Relaxed structures: Sr5Ge3

The amount of La in Sr5Ge3 was varied, by putting it in place of one Sr atom (4-fold site) in cells of 32 and 16 atoms. In each cell the atoms and the lattice relaxed.

Sr5Ge3 (I4/mcm), relaxed in PBEsol (our DFT code):
{"group": "I4/mcm", "cell": {"a": 8.033, "c": 15.694}, "sites": [["Ge", "4a", 0, 0, 0.25], ["Ge", "8h", 0.1133, 0.3867, 0], ["Sr", "4c", 0, 0, 0], ["Sr", "16l", 0.1782, 0.3218, 0.3584]]}

Sr5Ge3 (I4/mcm), relaxed in HSE06 (our DFT code):
{"group": "I4/mcm", "cell": {"a": 8.187, "c": 15.827}, "sites": [["Ge", "4a", 0, 0, 0.25], ["Ge", "8h", 0.1131, 0.3869, 0], ["Sr", "4c", 0, 0, 0], ["Sr", "16l", 0.1797, 0.3203, 0.3613]]}

Sr5Ge3 (I4/mcm), relaxed in AM05 (SIESTA):
{"group": "I4/mcm", "cell": {"a": 8.083, "c": 15.732}, "sites": [["Ge", "4a", 0, 0, 0.25], ["Ge", "8h", 0.1143, 0.3857, 0], ["Sr", "4c", 0, 0, 0], ["Sr", "16l", 0.1773, 0.3227, 0.3582]]}

La substituting for Sr (4-fold site) in Sr5Ge3 (I4/mcm), 5% La, relaxed in r2SCAN (our DFT code):
{"group": "C2/m", "cell": {"a": 11.507, "b": 15.816, "c": 11.51, "beta": 90.01}, "sites": [["Ge", "4g", 0, 0.2467, 0], ["Ge", "4h", 0, 0.2501, 0.5], ["Ge", "4i", 0.135, 0, 0.757], ["Ge", "4i", 0.1376, 0.5, 0.2502], ["Ge", "4i", 0.2435, 0, 0.1348], ["Ge", "4i", 0.2495, 0.5, 0.6377], ["La", "2a", 0, 0, 0], ["Sr", "2b", 0, 0.5, 0], ["Sr", "2c", 0, 0, 0.5], ["Sr", "2d", 0, 0.5, 0.5], ["Sr", "8j", 0.0714, 0.36, 0.7492], ["Sr", "8j", 0.0719, 0.1423, 0.2517], ["Sr", "8j", 0.249, 0.3578, 0.0722], ["Sr", "8j", 0.2498, 0.3599, 0.4289]]}

La substituting for Sr (4-fold site) in Sr5Ge3 (I4/mcm), 5% La, relaxed in PBEsol (our DFT code):
{"group": "C2/m", "cell": {"a": 11.348, "b": 15.661, "c": 11.349, "beta": 90.01}, "sites": [["Ge", "4g", 0, 0.2464, 0], ["Ge", "4h", 0, 0.2502, 0.5], ["Ge", "4i", 0.1346, 0, 0.7575], ["Ge", "4i", 0.1375, 0.5, 0.2506], ["Ge", "4i", 0.2429, 0, 0.1344], ["Ge", "4i", 0.2492, 0.5, 0.6376], ["La", "2a", 0, 0, 0], ["Sr", "2b", 0, 0.5, 0], ["Sr", "2c", 0, 0, 0.5], ["Sr", "2d", 0, 0.5, 0.5], ["Sr", "8j", 0.0721, 0.3584, 0.7493], ["Sr", "8j", 0.0727, 0.1436, 0.2512], ["Sr", "8j", 0.2493, 0.3564, 0.073], ["Sr", "8j", 0.2499, 0.3583, 0.4282]]}

La substituting for Sr (4-fold site) in Sr5Ge3 (I4/mcm), 5% La, relaxed in HSE06 (our DFT code):
{"group": "C2/m", "cell": {"a": 11.537, "b": 15.849, "c": 11.54, "beta": 90.01}, "sites": [["Ge", "4g", 0, 0.2459, 0], ["Ge", "4h", 0, 0.2501, 0.5], ["Ge", "4i", 0.1347, 0, 0.7577], ["Ge", "4i", 0.1376, 0.5, 0.2503], ["Ge", "4i", 0.2429, 0, 0.1345], ["Ge", "4i", 0.2494, 0.5, 0.6378], ["La", "2a", 0, 0, 0], ["Sr", "2b", 0, 0.5, 0], ["Sr", "2c", 0, 0, 0.5], ["Sr", "2d", 0, 0.5, 0.5], ["Sr", "8j", 0.0715, 0.3604, 0.7491], ["Sr", "8j", 0.072, 0.142, 0.2519], ["Sr", "8j", 0.2488, 0.3581, 0.0723], ["Sr", "8j", 0.2499, 0.3603, 0.4289]]}

La substituting for Sr (4-fold site) in Sr5Ge3 (I4/mcm), 5% La, relaxed in AM05 (SIESTA):
{"group": "C2/m", "cell": {"a": 11.414, "b": 15.701, "c": 11.418, "beta": 90.01}, "sites": [["Ge", "4g", 0, 0.2463, 0], ["Ge", "4h", 0, 0.2503, 0.5], ["Ge", "4i", 0.1336, 0, 0.7574], ["Ge", "4i", 0.1366, 0.5, 0.2506], ["Ge", "4i", 0.243, 0, 0.1334], ["Ge", "4i", 0.2492, 0.5, 0.6366], ["La", "2a", 0, 0, 0], ["Sr", "2b", 0, 0.5, 0], ["Sr", "2c", 0, 0, 0.5], ["Sr", "2d", 0, 0.5, 0.5], ["Sr", "8j", 0.073, 0.3581, 0.7492], ["Sr", "8j", 0.0737, 0.1438, 0.2512], ["Sr", "8j", 0.2492, 0.3562, 0.0739], ["Sr", "8j", 0.25, 0.358, 0.4272]]}

La substituting for Sr (4-fold site) in Sr5Ge3 (I4/mcm), 10% La, relaxed in r2SCAN (our DFT code):
{"group": "I4/m", "cell": {"a": 8.117, "c": 15.816}, "sites": [["Ge", "4e", 0, 0, 0.2463], ["Ge", "8h", 0.1072, 0.6212, 0], ["La", "2a", 0, 0, 0], ["Sr", "2b", 0, 0, 0.5], ["Sr", "16i", 0.1762, 0.6782, 0.3572]]}

La substituting for Sr (4-fold site) in Sr5Ge3 (I4/mcm), 10% La, relaxed in PBEsol (our DFT code):
{"group": "I4/m", "cell": {"a": 8.007, "c": 15.65}, "sites": [["Ge", "4e", 0, 0, 0.2459], ["Ge", "8h", 0.1065, 0.3776, 0], ["La", "2a", 0, 0, 0], ["Sr", "2b", 0, 0, 0.5], ["Sr", "16i", 0.1762, 0.3224, 0.3561]]}

La substituting for Sr (4-fold site) in Sr5Ge3 (I4/mcm), 10% La, relaxed in HSE06 (our DFT code):
{"group": "I4/m", "cell": {"a": 8.13, "c": 15.871}, "sites": [["Ge", "4e", 0, 0, 0.2458], ["Ge", "8h", 0.1067, 0.6219, 0], ["La", "2a", 0, 0, 0], ["Sr", "2b", 0, 0, 0.5], ["Sr", "16i", 0.1759, 0.678, 0.3571]]}

La substituting for Sr (4-fold site) in Sr5Ge3 (I4/mcm), 10% La, relaxed in AM05 (SIESTA):
{"group": "I4/m", "cell": {"a": 8.06, "c": 15.689}, "sites": [["Ge", "4e", 0, 0, 0.246], ["Ge", "8h", 0.1077, 0.6234, 0], ["La", "2a", 0, 0, 0], ["Sr", "2b", 0, 0, 0.5], ["Sr", "16i", 0.1752, 0.6765, 0.3559]]}
